ZrSe2O6 (P-3m1)

The starting structure is a calculated one from the Alexandria database (agm005686256).

r2SCAN+D3(BJ): meta-GGA DFT (VASP), gave the structure
HSE06+D3: hybrid DFT (VASP), relaxed for itself
rev-vdW-DF2: plane-wave DFT (VASP), relaxed for itself

Computing times, on virtual CPUs of a shared Intel Xeon server
Method | k-points | One run
r2SCAN+D3(BJ) (VASP) | 6×6×5 | not given
r2SCAN+D3(BJ) (GPAW) | 6×6×5 | 12 min on 8 CPUs
rev-vdW-DF2 (VASP) | 6×6×5 | not given
SCAN+rVV10 (VASP) | 6×6×5 | not given
r2SCAN (VASP) | 6×6×5 | not given
HSE06+D3 (VASP) | 3×3×3 | not given
DSH (VASP) | 3×3×3 | not given
One run is the wall time to compute the 9-atom cell from scratch, at fixed geometry with those k-points, plus any analysis of its bands, orbitals and charges, which differs between methods. One run of DSH (VASP) leaves out the run for its permittivity. Semilocal runs correct the energies, forces and stresses of HSE06+D3 (VASP) for a coarse k-mesh, and a single run's time leaves them out.

A machine-learned potential finds that this structure, once disturbed, distorts and gains at least 12 meV per atom. HSE06+D3 (VASP): In tests on layered crystals, this functional mostly had a layer's own lattice within 1%, but put the layers 2 to 3% too far apart. The HSE06+D3 k-mesh is coarse, which can put its gap about 0.05 eV off.

The crystal is trigonal (P-3m1). Its primitive cell in fractional coordinates:
a, b, c = 5.56, 5.56, 5.282 Å; α, β, γ = 90°, 90°, 120°
O 0.1757 0.8243 0.225
O 0.8243 0.1757 0.775
O 0.1757 0.3515 0.225
O 0.8243 0.6485 0.775
O 0.6485 0.8243 0.225
O 0.3515 0.1757 0.775
Se 0.3333 0.6667 0.3659
Se 0.6667 0.3333 0.6341
Zr 0 0 0

Zr has 6 O at 2.07 Å; Se has 3 O at 1.69 Å.

At 0 K, the machine-learned potential MACE-MPA-0+D3(BJ) finds it unstable, with imaginary vibration at the zone centre (down to 92i cm⁻¹).

Property | r2SCAN+D3(BJ) | HSE06+D3 | rev-vdW-DF2
Band gap (eV) | 4.41 | 5.58 | 3.93
Formation energy (eV/atom) | −1.804 | n/a | −1.754
Volume per atom (Å³) | 15.71 | 17.12 | 16.06
Harmonic-mean electron mass (m_e) | 1.000 | n/a | n/a
Harmonic-mean hole mass (m_e) | 1.95 | n/a | n/a

In r2SCAN+D3(BJ) the gap is indirect; the valence edge is mainly O p; the conduction edge is mainly Zr d and Se p.

A sample of this composition has been made, with a cell that fits P21/c (Giester et al., 2019).